Relaxed structures: Ru3Cu

In Ru3Cu, every Cu atom was replaced by Rh, Ir or Pt. Each began in the structure of Ru3Cu, and the atoms and the lattice relaxed within its symmetry.

Ru3Cu (P-6m2), relaxed in r2SCAN (our DFT code):
{"group": "P-6m2", "cell": {"a": 2.686, "c": 8.46}, "sites": [["Cu", "1f", "2/3", "1/3", 0.5], ["Ru", "1e", "2/3", "1/3", 0], ["Ru", "2h", "1/3", "2/3", 0.2456]]}

Ru3Pt (P-6m2), held on the lattice of Ru3Cu, relaxed in PBEsol (our DFT code):
{"group": "P-6m2", "cell": {"a": 2.674, "c": 8.425}, "sites": [["Pt", "1f", "2/3", "1/3", 0.5], ["Ru", "1e", "2/3", "1/3", 0], ["Ru", "2h", "1/3", "2/3", 0.2397]]}

Ru3Pt (P-6m2), held on the lattice of Ru3Cu, relaxed in PBE (SIESTA):
{"group": "P-6m2", "cell": {"a": 2.705, "c": 8.572}, "sites": [["Pt", "1f", "2/3", "1/3", 0.5], ["Ru", "1e", "2/3", "1/3", 0], ["Ru", "2h", "1/3", "2/3", 0.2394]]}
